Relaxed structures: BaCd2As2

In BaCd2As2, every As atom was replaced by P or Sb. Each began in the structure of BaCd2As2, and the atoms and the lattice relaxed within its symmetry.

BaCd2Sb2 (P-3m1), held on the lattice of BaCd2As2, relaxed in PBE (VASP):
{"group": "P-3m1", "cell": {"a": 4.59, "c": 7.752}, "sites": [["Ba", "1a", 0, 0, 0], ["Cd", "2d", "1/3", "2/3", 0.6292], ["Sb", "2d", "1/3", "2/3", 0.2539]]}
